Relaxed structures from a DFT study of Sb on B's site in BN (P63/mmc)

They can include metastable forms and reference structures, such as a clean host or a free molecule. Learned potentials proposed many of the starting structures, and made any amorphous part.

A periodic cell (B47N48Sb, charge -3, atomic moments summing to 0.5 μB), relaxed in r2SCAN+rVV10:
96
Lattice="3.7508 -6.4965 6.5286 -7.5016 0 6.5286 -5.001 -8.662 0" pbc="T T T"
B -1.288 -0.659 1.127
N -0.006 -1.406 1.253
N -3.674 -7.958 1.358
B -3.775 -4.996 1.441
B -2.496 -7.206 1.485
N -2.506 -5.737 1.532
N -3.744 -3.541 1.539
B -0.005 -2.829 1.476
B -1.264 -5.019 1.597
N -1.249 -3.569 1.555
B -2.494 -2.83 1.57
N -2.492 -1.394 1.554
Sb -5.108 -7.177 2.79
B -5.004 -5.866 4.829
B -3.764 -12.288 4.853
N -5.019 -11.55 4.863
N -2.509 -11.557 4.868
B -2.515 -10.12 4.93
N -1.26 -9.39 4.884
B -1.267 -7.939 4.936
N -0.01 -7.225 4.891
B -0.001 -5.769 4.866
N -1.264 -5.058 4.883
N 1.223 -5.046 4.86
B -6.262 -3.641 4.88
B -3.762 -3.638 4.938
B -1.262 -3.617 4.891
N -5.011 -2.901 4.879
N -2.514 -2.897 4.944
B -5.016 -1.456 4.9
B -7.51 -10.118 5.029
B -5.015 -10.12 5.042
N -8.762 -9.394 4.979
B -8.757 -7.945 5.002
N -2.512 -7.224 5.045
B -7.507 -5.787 5.01
B -2.515 -5.778 4.986
N -6.267 -5.068 4.961
N -3.754 -5.062 4.998
N -3.761 -9.409 5.063
B -3.795 -7.947 5.089
N -6.269 -9.412 5.194
N -7.52 -7.229 5.164
B -6.256 -7.956 5.294
B 2.463 -5.786 5.404
N -5.025 -7.245 5.478
N -2.765 -14.553 6.968
B -3.754 -13.723 7.643
N -3.76 -12.235 7.763
N -1.267 -12.136 7.818
B -2.498 -11.477 7.825
B -11.227 -9.355 7.864
B -4.982 -11.529 8.027
N -9.98 -10.104 8.008
N -2.518 -10.031 8.012
N -6.244 -12.238 8.14
B -8.747 -9.357 8.124
B -3.755 -9.331 8.148
B -1.252 -9.335 8.105
N -8.727 -7.915 8.133
B 0.008 -7.173 8.129
N 0.006 -5.731 8.097
N -6.256 -3.57 8.117
B -4.994 -2.867 8.109
B -7.495 -11.523 8.187
N -7.494 -10.081 8.2
N -4.996 -10.077 8.162
B -6.244 -9.356 8.227
N -1.247 -7.893 8.212
B -7.494 -7.187 8.219
N -7.505 -5.74 8.202
B -6.256 -5.013 8.212
B -1.237 -5.02 8.185
N -3.744 -3.585 8.2
N -6.247 -7.912 8.286
N -3.751 -7.895 8.275
B -5.001 -7.176 8.276
B -2.498 -7.179 8.258
N -5.005 -5.735 8.278
N -2.495 -5.738 8.269
B -3.751 -5.025 8.258
N -7.508 -11.56 11.349
N -6.261 -9.398 11.324
N -3.758 -9.403 11.347
N -6.254 -13.724 11.414
B -8.76 -12.305 11.438
B -6.261 -12.284 11.4
N -5.009 -11.563 11.417
B -7.513 -10.119 11.354
B -5.008 -10.12 11.355
B -6.246 -7.943 11.379
B -3.772 -7.949 11.387
N -5.007 -7.247 11.425
N -2.509 -7.228 11.416
B -7.528 -14.433 11.463
N -8.756 -13.722 11.509

A periodic cell (B47N48Sb, charge -4), relaxed in r2SCAN+rVV10:
96
Lattice="3.7508 -6.4965 6.5286 -7.5016 0 6.5286 -5.001 -8.662 0" pbc="T T T"
B -1.288 -0.65 1.148
N -3.672 -7.953 1.229
N -0.007 -1.406 1.251
B -3.782 -5 1.41
N -2.502 -5.736 1.479
B -0.007 -2.823 1.486
B -1.269 -5.019 1.585
N -1.25 -3.565 1.569
N -3.741 -3.54 1.564
B -2.497 -2.826 1.601
N -2.491 -1.389 1.599
Sb -5.091 -7.274 2.896
B -3.829 -7.938 4.793
B -5.03 -5.854 4.814
B -3.761 -12.293 4.864
N -5.017 -11.558 4.885
N -2.507 -11.566 4.873
B -2.525 -10.122 4.917
N -1.261 -9.393 4.856
B -1.269 -7.935 4.914
N -0.001 -7.224 4.895
B 0.005 -5.769 4.874
N -1.257 -5.057 4.891
N 1.231 -5.05 4.871
B -6.266 -3.635 4.922
B -3.759 -3.641 4.946
B -1.258 -3.62 4.907
N -5.011 -2.898 4.898
B -5.011 -1.455 4.907
B -7.503 -10.117 5.043
B -5.004 -10.123 5.043
N -8.759 -9.392 4.985
N -3.759 -9.426 5.026
B -8.759 -7.941 5.015
N -2.497 -7.22 4.979
B -2.511 -5.788 4.962
N -3.75 -5.059 4.984
N -6.283 -5.048 5.038
N -2.51 -2.897 4.957
B -7.512 -5.778 5.052
N -6.266 -9.415 5.203
N -7.532 -7.221 5.198
B -6.255 -7.948 5.287
N -5.028 -7.241 5.442
B 2.47 -5.789 5.419
N -2.779 -14.557 6.981
B -3.751 -13.722 7.663
N -3.753 -12.239 7.786
N -1.254 -12.139 7.772
B -2.477 -11.489 7.837
B -11.226 -9.339 7.83
B -4.975 -11.53 8.039
N -9.985 -10.099 8.03
B -10.01 -7.212 7.952
N -6.243 -12.237 8.148
N -2.514 -10.037 8.051
B -8.751 -9.354 8.136
B -1.25 -9.338 8.133
N -8.729 -7.914 8.133
N 0.005 -5.732 8.124
N -6.257 -3.567 8.128
B -4.996 -2.861 8.125
B -7.494 -11.521 8.194
N -7.495 -10.08 8.209
N -4.995 -10.077 8.166
B -6.243 -9.355 8.225
B -3.751 -9.332 8.15
N -1.25 -7.893 8.232
B -7.498 -7.188 8.213
B -5.001 -7.174 8.246
B -2.501 -7.178 8.248
B 0.007 -7.173 8.161
N -7.506 -5.739 8.197
B -6.259 -5.011 8.207
B -3.754 -5.023 8.248
B -1.237 -5.02 8.194
N -3.745 -3.582 8.207
N -6.247 -7.911 8.276
N -3.753 -7.895 8.262
N -5.007 -5.732 8.261
N -2.498 -5.735 8.26
N -7.508 -11.559 11.342
B -7.518 -10.117 11.345
N -6.262 -9.399 11.328
N -6.254 -13.721 11.406
B -8.76 -12.306 11.449
B -6.263 -12.282 11.401
N -5.014 -11.559 11.433
B -5.009 -10.116 11.37
N -3.761 -9.397 11.369
B -6.244 -7.944 11.383
B -3.77 -7.945 11.394
N -5.005 -7.248 11.431
N -2.505 -7.23 11.411
B -7.525 -14.435 11.473
N -8.75 -13.723 11.514

A periodic cell (B47N48Sb, charge -1, atomic moments summing to 0.5 μB), relaxed in r2SCAN+rVV10:
96
Lattice="3.7508 -6.4965 6.5286 -7.5016 0 6.5286 -5.001 -8.662 0" pbc="T T T"
B -1.297 -0.698 1.091
N -0.01 -1.406 1.303
B -3.76 -4.983 1.439
N -3.651 -7.99 1.503
B -2.471 -7.203 1.549
N -3.745 -3.543 1.507
B -2.495 -2.838 1.539
B -0.006 -2.841 1.51
N -2.512 -5.742 1.572
B -1.26 -5.021 1.623
N -1.252 -3.573 1.564
Sb -5.188 -7.195 2.531
B -3.769 -12.288 4.845
N -5.023 -11.548 4.829
N -2.515 -11.556 4.851
B -2.514 -10.119 4.889
N -8.762 -9.396 4.94
N -1.263 -9.394 4.862
B -1.258 -7.95 4.93
N -0.011 -7.229 4.89
B -0.004 -5.775 4.874
N -1.273 -5.063 4.871
N 1.221 -5.049 4.908
B -6.261 -3.631 4.913
B -1.266 -3.619 4.865
N -5.012 -2.905 4.908
N -2.517 -2.897 4.909
B -5.017 -1.455 4.9
B -7.514 -10.116 4.971
B -5.019 -10.116 4.98
N -3.767 -9.387 5.006
B -8.761 -7.951 4.972
B -7.512 -5.793 5.022
B -2.512 -5.785 5.014
N -6.254 -5.077 5.041
B -3.764 -3.625 4.959
N -6.266 -9.396 5.103
N -7.51 -7.233 5.121
N -2.512 -7.231 5.07
N -3.761 -5.065 5.089
B -6.262 -7.956 5.249
B -3.761 -7.953 5.196
B -5.005 -5.797 5.191
N -5.01 -7.239 5.431
B 2.482 -5.783 5.39
N -2.696 -14.515 7.046
B -3.804 -13.711 7.576
N -3.761 -12.238 7.767
N -1.272 -12.109 7.788
B -2.518 -11.45 7.79
B -11.218 -9.391 7.92
B -4.992 -11.52 8.029
N -9.973 -10.111 8.011
N -2.521 -10.022 7.979
N 1.248 -7.9 8
N -0.013 -5.734 7.995
N -6.244 -12.236 8.132
B -8.739 -9.361 8.115
B -3.758 -9.323 8.149
B -1.253 -9.33 8.068
N -8.718 -7.915 8.12
B -0.002 -7.177 8.052
B -4.987 -2.875 8.126
B -7.494 -11.52 8.185
N -7.49 -10.078 8.188
N -4.993 -10.073 8.158
B -6.242 -9.353 8.228
N -1.248 -7.894 8.176
B -7.485 -7.185 8.225
N -7.505 -5.739 8.229
B -1.25 -5.016 8.152
N -6.255 -3.57 8.153
N -3.74 -3.587 8.212
N -6.24 -7.908 8.291
N -3.751 -7.892 8.29
B -4.999 -7.171 8.32
B -2.497 -7.177 8.256
N -5.005 -5.731 8.312
N -2.495 -5.738 8.274
B -6.256 -5.011 8.256
B -3.748 -5.024 8.288
N -7.508 -11.563 11.336
B -7.511 -10.122 11.338
N -6.259 -9.404 11.321
N -6.253 -13.728 11.411
B -8.761 -12.302 11.416
B -6.261 -12.287 11.385
N -5.003 -11.57 11.408
B -5.007 -10.124 11.355
N -3.754 -9.409 11.356
B -6.247 -7.951 11.386
B -3.771 -7.952 11.402
N -2.51 -7.233 11.43
B -7.526 -14.438 11.451
N -8.75 -13.72 11.51
N -5.009 -7.25 11.466

A periodic cell (B99N100Sb, charge +2), relaxed in r2SCAN+rVV10:
200
Lattice="12.5026 0 0 6.2513 10.8276 0 0 0 13.0573" pbc="T T T"
Sb 12.509 1.441 0.454
N 1.459 0.602 1.317
N 11.04 0.596 1.277
N 12.505 3.132 1.292
B 9.904 1.441 1.533
N 2.509 2.89 1.529
N 9.997 2.89 1.509
B 11.204 3.695 1.537
B 13.804 3.696 1.55
N 6.253 9.375 1.519
B 7.553 10.018 1.548
B 17.455 10.018 1.54
B 2.602 1.443 1.554
B 3.768 3.617 1.649
B 8.738 3.617 1.636
B 6.253 7.921 1.644
N 5.007 2.889 1.687
N 7.5 2.89 1.681
B 6.253 3.614 1.68
N 3.758 5.054 1.695
N 6.253 5.052 1.655
N 8.749 5.054 1.681
B 5.008 5.771 1.687
B 7.498 5.77 1.68
N 5.004 7.212 1.692
N 7.503 7.212 1.684
N 3.796 0.716 1.757
N 6.254 0.72 1.767
N 8.711 0.717 1.755
B 5.028 1.449 1.752
B 7.48 1.45 1.751
N 11.237 5.091 1.755
N 13.772 5.092 1.765
B 9.985 5.791 1.751
B 12.504 5.797 1.773
B 15.024 5.791 1.766
N 10.006 7.218 1.768
N 12.505 7.226 1.778
N 15.004 7.218 1.781
B 8.76 7.914 1.75
B 11.255 7.94 1.779
B 13.754 7.94 1.785
B 16.25 7.915 1.764
N 8.78 9.347 1.753
N 16.23 9.349 1.762
N 11.262 9.379 1.771
N 13.748 9.379 1.778
B 10.024 10.093 1.767
B 12.505 10.104 1.778
B 14.985 10.093 1.773
N 12.504 1.444 4.85
B 1.252 0.722 4.871
B 3.753 0.722 4.912
B 6.252 0.723 4.935
B 8.752 0.723 4.911
B 11.253 0.722 4.871
N 2.501 1.444 4.88
N 5.002 1.445 4.922
N 7.503 1.444 4.919
N 10.003 1.444 4.877
B 2.502 2.889 4.893
B 5.003 2.889 4.916
B 7.502 2.888 4.912
B 10.002 2.889 4.887
B 12.504 2.889 4.873
N 3.751 3.61 4.904
N 6.252 3.61 4.912
N 8.753 3.61 4.897
N 11.254 3.61 4.878
N 13.754 3.61 4.883
B 3.752 5.054 4.919
B 6.252 5.054 4.914
B 8.753 5.054 4.912
B 11.253 5.054 4.912
B 13.754 5.054 4.917
N 5.002 5.776 4.915
N 7.503 5.775 4.91
N 10.003 5.775 4.92
N 12.504 5.775 4.925
N 15.004 5.775 4.927
B 5.002 7.219 4.916
B 7.503 7.219 4.913
B 10.003 7.219 4.934
B 12.504 7.22 4.947
B 15.004 7.219 4.94
N 6.252 7.941 4.9
N 8.753 7.941 4.919
N 11.253 7.941 4.945
N 13.754 7.941 4.948
N 16.254 7.941 4.924
B 6.252 9.384 4.889
B 8.753 9.384 4.911
B 11.254 9.384 4.945
B 13.753 9.384 4.946
B 16.254 9.384 4.913
N 7.503 10.107 4.877
N 10.003 10.107 4.922
N 12.504 10.107 4.945
N 15.004 10.107 4.923
N 17.505 10.107 4.879
N 1.25 0.723 8.136
N 3.751 0.723 8.131
N 6.252 0.723 8.144
N 8.752 0.723 8.129
N 11.253 0.723 8.132
B 2.505 1.445 8.116
B 5.003 1.445 8.132
B 7.5 1.445 8.13
B 9.998 1.445 8.113
B 12.503 1.444 8.111
N 2.501 2.888 8.122
N 5.001 2.888 8.138
N 7.502 2.888 8.136
N 10.002 2.888 8.119
N 12.503 2.888 8.136
B 3.754 3.611 8.125
B 6.251 3.611 8.136
B 8.749 3.612 8.122
B 11.249 3.613 8.114
B 13.756 3.613 8.116
N 3.751 5.053 8.138
N 6.252 5.053 8.144
N 8.752 5.053 8.135
N 11.252 5.053 8.13
N 13.753 5.053 8.131
B 5.002 5.775 8.136
B 7.501 5.775 8.134
B 10.001 5.776 8.13
B 12.503 5.777 8.131
B 15.005 5.776 8.132
N 5.001 7.219 8.136
N 7.502 7.219 8.135
N 10.002 7.219 8.142
N 15.003 7.219 8.145
B 6.251 7.937 8.123
B 8.752 7.939 8.13
B 11.252 7.941 8.144
B 13.753 7.941 8.145
B 16.253 7.939 8.131
N 6.252 9.384 8.119
N 8.752 9.384 8.13
N 16.254 9.384 8.129
B 7.503 10.102 8.114
B 10.004 10.105 8.13
B 12.503 10.107 8.144
B 15.002 10.105 8.13
B 17.502 10.102 8.113
N 12.503 7.219 8.15
N 11.252 9.385 8.15
N 13.753 9.385 8.15
B 1.315 0.686 11.17
B 11.187 0.686 11.169
N 2.508 1.444 11.238
N 9.993 1.444 11.233
B 12.502 2.964 11.171
N 11.248 3.618 11.237
N 13.756 3.618 11.238
N 7.506 10.101 11.238
N 17.498 10.1 11.234
B 3.771 0.716 11.328
B 8.731 0.716 11.323
B 2.516 2.898 11.257
B 9.986 2.898 11.254
N 8.752 3.61 11.346
B 11.248 5.076 11.326
B 13.756 5.076 11.327
N 6.251 7.942 11.348
B 6.25 9.367 11.255
B 8.769 9.372 11.328
B 16.236 9.372 11.324
B 6.251 0.72 11.414
N 5.002 1.445 11.392
N 7.499 1.445 11.389
N 12.502 1.445 11.356
B 5.005 2.888 11.381
B 7.497 2.888 11.378
N 3.75 3.611 11.351
N 6.251 3.61 11.407
B 3.752 5.059 11.382
B 6.251 5.054 11.405
B 8.749 5.059 11.378
N 5 5.777 11.409
N 7.501 5.776 11.407
N 10.001 5.778 11.389
N 12.502 5.778 11.376
N 15.003 5.778 11.393
B 4.998 7.216 11.38
B 7.504 7.216 11.379
B 10.005 7.222 11.413
B 12.502 7.226 11.431
B 14.999 7.222 11.416
N 8.752 7.941 11.39
N 11.252 7.942 11.447
N 13.752 7.942 11.448
N 16.251 7.941 11.391
B 11.257 9.383 11.431
B 13.747 9.383 11.431
N 10.003 10.106 11.376
N 12.502 10.107 11.448
N 15 10.106 11.373

A periodic cell (B99N100Sb), relaxed in r2SCAN+rVV10:
200
Lattice="12.5026 0 0 6.2513 10.8276 0 0 0 13.0573" pbc="T T T"
Sb 12.525 1.444 0.783
N 6.253 0.718 1.635
N 5.005 2.889 1.649
N 7.501 2.888 1.635
B 6.253 3.611 1.616
N 6.253 5.052 1.601
N 8.751 5.054 1.637
B 5.005 5.773 1.63
B 7.501 5.773 1.614
N 7.503 7.215 1.641
N 10.007 7.22 1.638
B 12.505 10.103 1.647
B 5.021 1.445 1.688
B 7.485 1.445 1.68
B 3.753 3.609 1.691
B 8.752 3.61 1.666
N 3.756 5.053 1.665
B 9.993 5.789 1.685
B 15.016 5.788 1.71
N 5.003 7.214 1.657
N 12.506 7.225 1.668
N 15.004 7.218 1.666
B 6.253 7.939 1.679
B 8.761 7.922 1.683
B 11.257 7.94 1.65
B 13.754 7.94 1.665
B 16.249 7.923 1.701
N 11.262 9.379 1.653
N 13.749 9.379 1.661
N 3.801 0.713 1.8
N 8.708 0.714 1.787
N 2.504 2.886 1.791
N 10.002 2.889 1.757
N 11.237 5.096 1.8
N 13.771 5.095 1.818
B 12.504 5.793 1.767
N 8.785 9.346 1.793
N 16.227 9.348 1.801
N 6.255 9.382 1.77
B 10.022 10.095 1.752
B 14.989 10.096 1.753
N 11.123 0.647 1.926
B 2.564 1.425 1.891
B 9.944 1.428 1.854
B 11.238 3.668 1.87
B 13.77 3.668 1.89
B 7.549 10.06 1.88
B 17.463 10.063 1.864
N 1.385 0.644 1.979
N 12.503 3.038 1.958
B 1.247 0.723 4.923
B 3.75 0.722 4.93
B 6.251 0.722 4.919
B 8.752 0.722 4.923
B 11.255 0.724 4.919
N 2.501 1.444 4.936
N 5.001 1.444 4.924
N 7.501 1.444 4.918
N 10.001 1.444 4.925
N 12.502 1.443 4.946
B 2.5 2.887 4.935
B 5.001 2.888 4.92
B 7.501 2.888 4.913
B 10.002 2.887 4.925
B 12.502 2.883 4.925
N 3.751 3.609 4.927
N 6.251 3.609 4.909
N 8.751 3.609 4.916
N 11.251 3.609 4.932
N 13.753 3.609 4.938
B 3.751 5.053 4.923
B 6.251 5.053 4.907
B 8.751 5.053 4.915
B 11.252 5.052 4.93
B 13.753 5.052 4.934
N 5.001 5.774 4.913
N 7.501 5.774 4.908
N 10.002 5.774 4.923
N 12.503 5.775 4.932
N 15.004 5.775 4.93
B 5.001 7.218 4.918
B 7.501 7.218 4.916
B 10.002 7.218 4.921
B 12.503 7.218 4.922
B 15.004 7.218 4.924
N 6.251 7.939 4.92
N 8.752 7.939 4.923
N 11.252 7.94 4.917
N 13.753 7.94 4.92
N 16.254 7.94 4.924
B 6.251 9.384 4.928
B 8.751 9.384 4.93
B 11.252 9.384 4.919
B 13.753 9.384 4.918
B 16.254 9.384 4.924
N 7.501 10.104 4.932
N 10.002 10.105 4.928
N 12.503 10.105 4.915
N 15.003 10.105 4.924
N 17.503 10.105 4.927
N 1.253 0.718 8.025
N 11.251 0.717 8.021
B 12.503 1.441 8.02
N 12.505 2.887 8.025
N 3.753 0.717 8.109
N 6.252 0.718 8.149
N 8.751 0.719 8.103
B 2.502 1.44 8.065
B 5.002 1.44 8.135
B 7.501 1.44 8.133
B 10.002 1.44 8.062
N 2.504 2.884 8.082
N 5.003 2.884 8.142
N 7.503 2.884 8.14
N 10.003 2.884 8.08
B 3.753 3.606 8.121
B 6.253 3.606 8.149
B 8.753 3.605 8.122
B 11.254 3.606 8.065
B 13.755 3.607 8.064
N 3.754 5.05 8.137
N 8.755 5.049 8.142
N 11.255 5.051 8.109
N 13.757 5.051 8.106
B 5.005 5.771 8.145
B 7.505 5.771 8.148
B 10.005 5.771 8.136
B 12.506 5.771 8.12
B 15.007 5.772 8.129
N 5.004 7.215 8.133
N 7.505 7.215 8.138
N 15.006 7.215 8.142
B 6.255 7.936 8.117
B 8.756 7.936 8.135
B 13.756 7.937 8.146
B 16.256 7.937 8.126
N 6.253 9.379 8.076
N 8.753 9.379 8.108
N 13.754 9.381 8.145
N 16.254 9.38 8.1
B 7.503 10.102 8.063
B 10.003 10.101 8.122
B 15.004 10.102 8.114
B 17.504 10.101 8.059
N 6.255 5.05 8.153
N 10.006 7.214 8.152
N 12.506 7.215 8.15
B 11.256 7.937 8.153
N 11.254 9.38 8.152
B 12.504 10.102 8.15
N 12.502 1.444 10.834
B 1.248 0.724 11.037
B 11.254 0.724 11.038
B 12.502 2.886 11.039
N 2.495 1.443 11.198
N 10.007 1.443 11.2
B 2.501 2.888 11.244
B 10.002 2.888 11.247
N 11.256 3.606 11.199
N 13.749 3.606 11.197
B 6.251 9.384 11.241
N 7.5 10.112 11.196
N 17.505 10.112 11.195
B 3.747 0.723 11.333
B 8.756 0.723 11.332
B 11.254 5.05 11.334
B 13.751 5.05 11.33
B 8.749 9.388 11.332
B 16.255 9.388 11.327
B 6.251 0.723 11.426
N 4.997 1.444 11.405
N 7.505 1.444 11.406
B 5 2.887 11.404
B 7.503 2.887 11.405
N 3.747 3.608 11.366
N 6.251 3.609 11.429
N 8.756 3.608 11.369
B 3.749 5.053 11.4
B 6.252 5.053 11.429
B 8.753 5.053 11.406
N 5 5.776 11.425
N 7.503 5.776 11.429
N 10.005 5.773 11.408
N 12.502 5.772 11.371
N 15 5.773 11.4
B 5.001 7.221 11.398
B 7.501 7.221 11.403
B 10.002 7.219 11.428
B 12.502 7.218 11.424
B 15.003 7.219 11.419
N 6.251 7.945 11.362
N 8.751 7.944 11.406
N 11.252 7.941 11.437
N 13.753 7.941 11.432
N 16.254 7.944 11.398
B 11.251 9.385 11.426
B 13.754 9.385 11.423
N 9.999 10.108 11.372
N 12.502 10.107 11.436
N 15.005 10.108 11.368

A periodic cell (B99N100Sb, charge -2), relaxed in r2SCAN+rVV10:
200
Lattice="12.5026 0 0 6.2513 10.8276 0 0 0 13.0573" pbc="T T T"
N 1.502 0.587 0.422
B 7.559 10.097 1.004
B 2.507 1.382 1.112
N 6.26 9.366 1.115
B 17.468 10.07 1.132
N 11.179 0.653 1.197
N 16.226 9.341 1.299
B 9.994 1.406 1.432
N 2.475 2.845 1.368
N 4.998 7.206 1.446
B 6.253 7.943 1.365
B 16.241 7.915 1.416
B 14.993 10.088 1.439
N 3.745 0.706 1.513
N 8.723 0.706 1.459
B 3.722 3.576 1.488
N 3.74 5.031 1.53
N 13.751 5.05 1.531
B 4.992 5.761 1.528
B 14.995 5.76 1.514
N 7.495 7.208 1.514
N 14.994 7.201 1.517
N 8.748 9.37 1.463
B 9.996 10.093 1.534
N 6.239 0.71 1.634
B 4.983 1.429 1.595
B 7.488 1.43 1.578
N 4.989 2.874 1.554
N 7.495 2.876 1.61
N 10.007 2.862 1.646
B 6.242 3.596 1.589
B 8.759 3.588 1.639
B 13.744 3.594 1.597
N 6.245 5.041 1.577
N 8.746 5.04 1.645
N 11.241 5.058 1.626
B 7.497 5.765 1.587
B 9.994 5.771 1.633
B 12.499 5.766 1.603
N 9.993 7.215 1.64
N 12.497 7.211 1.623
B 8.742 7.939 1.558
B 11.246 7.932 1.64
B 13.747 7.929 1.567
N 11.248 9.373 1.642
N 13.745 9.371 1.568
B 12.496 10.095 1.623
B 11.257 3.61 1.743
N 12.515 2.983 1.96
Sb 12.49 1.079 2.728
B 11.307 0.795 4.771
B 13.766 9.402 4.847
B 6.258 0.736 4.89
B 8.771 0.747 4.914
N 5.006 1.456 4.935
N 7.503 1.459 4.899
B 5.005 2.899 4.919
B 7.505 2.9 4.9
N 6.253 3.623 4.875
N 8.751 3.627 4.947
B 3.755 5.065 4.907
B 6.254 5.066 4.871
B 8.754 5.065 4.912
N 5.004 5.788 4.868
N 7.503 5.789 4.886
N 10.007 5.785 4.914
N 15.009 5.789 4.911
B 5.006 7.236 4.892
B 7.503 7.234 4.925
B 10.004 7.23 4.901
B 12.508 7.229 4.885
B 15.011 7.235 4.872
N 8.755 7.954 4.938
N 11.255 7.951 4.883
N 13.757 7.953 4.857
N 16.259 7.956 4.879
B 11.255 9.398 4.903
B 16.277 9.411 4.89
N 12.507 10.118 4.871
N 15.011 10.122 4.852
B 3.758 0.737 5.047
N 9.993 1.471 4.993
B 10 2.893 5.02
N 3.756 3.623 4.966
B 11.258 5.056 4.98
B 13.761 5.065 5.002
N 12.508 5.785 4.951
N 6.256 7.954 4.954
B 6.249 9.405 5.043
B 8.749 9.402 5.038
N 10.007 10.118 4.994
N 17.517 10.12 4.953
B 2.514 2.901 5.13
N 11.26 3.62 5.094
N 2.528 1.462 5.227
N 13.769 3.633 5.168
N 7.51 10.117 5.187
B 1.265 0.748 5.3
B 12.518 2.904 5.264
N 12.531 1.476 5.409
N 6.241 0.713 8.144
B 7.493 1.434 8.139
N 7.491 2.879 8.134
B 6.24 3.599 8.134
N 6.241 5.044 8.119
N 8.741 5.045 8.144
B 4.989 5.767 8.128
B 7.491 5.768 8.128
N 4.991 7.21 8.124
N 7.492 7.211 8.139
N 14.993 7.211 8.137
B 13.743 7.933 8.141
B 16.244 7.934 8.132
N 13.743 9.376 8.13
N 16.243 9.376 8.145
B 12.493 10.097 8.145
B 14.995 10.098 8.14
N 3.742 0.713 8.227
N 8.742 0.714 8.151
N 11.241 0.714 8.243
B 4.989 1.434 8.179
B 9.996 1.434 8.193
N 4.99 2.878 8.16
N 9.991 2.88 8.201
B 3.737 3.6 8.191
B 8.743 3.6 8.156
B 11.242 3.6 8.238
N 3.74 5.045 8.153
N 11.242 5.047 8.205
N 13.742 5.047 8.215
B 9.992 5.767 8.166
B 12.492 5.767 8.196
B 14.991 5.767 8.17
N 9.992 7.211 8.155
N 12.493 7.211 8.158
B 6.241 7.936 8.151
B 8.742 7.935 8.168
B 11.242 7.933 8.159
N 6.241 9.376 8.193
N 8.743 9.375 8.211
N 11.243 9.376 8.162
B 7.49 10.101 8.243
B 9.991 10.098 8.207
B 17.495 10.102 8.191
N 1.241 0.713 8.283
B 2.487 1.434 8.276
B 12.492 1.433 8.272
N 2.489 2.881 8.253
N 12.491 2.882 8.288
B 13.74 3.6 8.263
B 8.763 0.736 11.348
N 5.013 1.458 11.32
B 5.005 2.901 11.331
N 3.761 3.627 11.319
B 3.756 5.063 11.335
B 6.256 5.064 11.338
N 5.007 5.786 11.316
N 7.506 5.783 11.341
B 5.009 7.231 11.288
B 7.506 7.229 11.299
B 15.009 7.229 11.349
N 6.256 7.944 11.25
N 8.758 7.944 11.307
N 16.258 7.951 11.3
B 6.27 9.401 11.31
B 8.74 9.399 11.344
B 16.266 9.401 11.318
N 15.007 10.118 11.332
N 17.509 10.117 11.332
B 3.744 0.747 11.357
B 6.256 0.736 11.35
B 11.277 0.746 11.42
N 2.522 1.471 11.393
N 7.508 1.456 11.355
N 10.005 1.458 11.357
B 2.507 2.888 11.377
B 7.507 2.899 11.369
B 10.01 2.896 11.398
N 6.258 3.622 11.351
N 8.755 3.62 11.392
N 11.254 3.622 11.417
N 13.757 3.622 11.431
B 8.756 5.062 11.381
B 11.257 5.058 11.416
B 13.757 5.055 11.409
N 10.006 5.784 11.393
N 12.506 5.787 11.416
N 15.008 5.787 11.361
B 10.004 7.229 11.368
B 12.506 7.229 11.402
N 11.256 7.952 11.393
N 13.757 7.952 11.376
B 11.248 9.401 11.383
B 13.758 9.398 11.364
N 7.504 10.099 11.372
N 10.005 10.119 11.378
N 12.507 10.118 11.371
N 12.501 1.46 11.511
B 12.506 2.876 11.461
B 1.279 0.722 11.904
